Relaxed structures: Al3GaN4

One point defect at a time was put into Al3GaN4: H interstitial; O interstitial. The perfect cell has 32 atoms. Its lattice was held, and the atoms relaxed.

A neutral O interstitial in Al3GaN4 (Pm-3m), 32-atom cell, relaxed in PBEsol (VASP):
{"group": "R3m", "cell": {"a": 11.582, "c": 7.093}, "sites": [["Al", "9b", 0.0869, 0.1737, 0.6726], ["Al", "9b", 0.1762, 0.0881, 0.3117], ["Al", "18c", 0.0831, 0.4164, 0.6598], ["Ga", "3a", 0, 0, 0.9917], ["Ga", "9b", 0.167, 0.3341, 0.3264], ["N", "3a", 0, 0, 0.5856], ["N", "9b", 0.0011, 0.5005, 0.4926], ["N", "9b", 0.0864, 0.1727, 0.15], ["N", "9b", 0.1741, 0.0871, 0.8397], ["N", "18c", 0.0864, 0.4193, 0.1578], ["O", "3a", 0, 0, 0.388]]}
